Relaxed structures: TiSe2

The crystal structure of TiSe2 at 2 GPa was changed from octahedral (1T) to pyrite or trigonal prismatic (2H). The composition was held, and the atoms and the lattice relaxed at 2 GPa within each structure's symmetry.

TiSe2 (Pa-3), at 2 GPa, relaxed in PBE+D3(BJ) (VASP):
{"group": "Pa-3", "cell": {"a": 6.205}, "sites": [["Se", "8c", 0.1388, 0.6388, 0.8612], ["Ti", "4a", 0, 0, 0]]}

TiSe2 (P63/mmc), at 2 GPa, relaxed in PBE+D3(BJ) (VASP):
{"group": "P6_3/mmc", "cell": {"a": 3.42, "c": 12.016}, "sites": [["Se", "4f", "1/3", "2/3", 0.6162], ["Ti", "2c", "1/3", "2/3", 0.25]]}
